Ba4AlInSn2As2 (Pm)

This crystal was modelled from Ba2GaSnAs (P21/m) by replacing Ga by Al, then replacing 50% of the Al by In in an ordered pattern.

Method
Structure relaxed by r2SCAN in the program VASP. Also run on that structure: the hybrid HSE06 (VASP). Relaxed separately: PBEsol (GPAW).

Computing times, on virtual CPUs of a shared Intel Xeon server
Method | k-points | One run
r2SCAN (VASP) | 4×6×3 | not given
PBEsol (GPAW) | 4×6×3 | 3.1 min on 4 CPUs
SCAN (VASP) | 4×6×3 | not given
revPBE0 (VASP) | 2×3×2 | not given
HSE06 (VASP) | 2×3×2 | not given
One run is the wall time to compute the 10-atom cell from scratch, at fixed geometry with those k-points, plus any analysis of its bands, orbitals and charges, which differs between methods.

Structure
data_Ba4AlInSn2As2
_symmetry_space_group_name_H-M 'Pm'
_symmetry_Int_Tables_number 6
_cell_length_a 8.15
_cell_length_b 4.705
_cell_length_c 10.201
_cell_angle_alpha 90
_cell_angle_beta 107.07
_cell_angle_gamma 90
loop_
_atom_site_label
_atom_site_fract_x
_atom_site_fract_y
_atom_site_fract_z
In1 0.5114 0.5 0.7316
Al1 0.4833 0 0.263
As1 0.8405 0.5 0.8292
As2 0.1781 0 0.1769
Sn1 0.6673 0.5 0.3001
Sn2 0.3102 0 0.6958
Ba1 0.1852 0.5 0.3969
Ba2 0.8127 0 0.6016
Ba3 0.2381 0.5 0.9706
Ba4 0.7731 0 0.0343

Properties
Property | Method and value
Band gap (eV) | r2SCAN gives 0.16, HSE06 gives 0.38, PBEsol gives 0.00
Formation energy (eV/atom) | r2SCAN gives −0.919, PBEsol gives −0.731
Volume per atom (Å³) | r2SCAN gives 37.39, PBEsol gives 35.63
Bulk modulus (GPa) | r2SCAN gives 28, PBEsol gives 25

revPBE0 typically makes a semiconductor's gap 0.6 eV too wide. The hybrid revPBE0 in the program VASP disagrees on the band gap, giving 1.06 eV. GAM in the program VASP disagrees on the formation energy, giving −0.336 eV/atom.

Stability
At 0 K, PBEsol finds no imaginary vibration at the zone centre. Its r2SCAN energy of mixing from Ba2AlSnAs and Ba2InSnAs in the P21/m structure is +3 meV/atom.